Relaxed structures: TiSnS3Se

One point defect at a time was put into strained TiSnS3Se: S vacancy (site 2 of 3); Ti-on-Sn antisite. The perfect cell has 24 atoms. Its lattice was held, and the atoms relaxed.

TiSnS3Se (P3m1), under +1.6% of biaxial strain in the (0001) plane, relaxed in PBE+D3(BJ):
{"group": "P3m1", "cell": {"a": 3.615, "c": 11.432}, "sites": [["S", "1a", 0, 0, 0.1284], ["S", "1a", 0, 0, 0.6213], ["S", "1c", "2/3", "1/3", 0.8664], ["Se", "1c", "2/3", "1/3", 0.3754], ["Sn", "1b", "1/3", "2/3", 0.9973], ["Ti", "1b", "1/3", "2/3", 0.5112]]}

A neutral S vacancy (site 2 of 3) in TiSnS3Se (P3m1), under +1.6% of biaxial strain in the (0001) plane, 24-atom cell, spin-polarized, relaxed in PBE+D3(BJ):
{"group": "P3m1", "cell": {"a": 7.231, "c": 11.432}, "sites": [["S", "1a", 0, 0, 0.1305], ["S", "1c", "2/3", "1/3", 0.8684], ["S", "3d", 0.0049, 0.5024, 0.128], ["S", "3d", 0.1644, 0.3289, 0.8655], ["S", "3d", 0.5024, 0.0049, 0.6247], ["Se", "1c", "2/3", "1/3", 0.3532], ["Se", "3d", 0.1612, 0.3224, 0.3887], ["Sn", "1b", "1/3", "2/3", 0.9927], ["Sn", "3d", 0.333, 0.1665, 0.9989], ["Ti", "1b", "1/3", "2/3", 0.5147], ["Ti", "3d", 0.3783, 0.1892, 0.5007]]}

A neutral Ti-on-Sn antisite in TiSnS3Se (P3m1), under +1.6% of biaxial strain in the (0001) plane, 24-atom cell, relaxed in PBE+D3(BJ):
{"group": "P3m1", "cell": {"a": 7.231, "c": 11.432}, "sites": [["S", "1b", "1/3", "2/3", 0.8656], ["S", "1c", "2/3", "1/3", 0.1268], ["S", "1c", "2/3", "1/3", 0.6218], ["S", "3d", 0.1623, 0.3247, 0.1243], ["S", "3d", 0.1665, 0.333, 0.6215], ["S", "3d", 0.3139, 0.157, 0.8708], ["Se", "1b", "1/3", "2/3", 0.3747], ["Se", "3d", 0.3333, 0.1666, 0.3746], ["Sn", "3d", 0.502, 0.004, 0.9923], ["Ti", "1a", 0, 0, 0.0127], ["Ti", "1a", 0, 0, 0.5112], ["Ti", "3d", 0, 0.5, 0.5123]]}
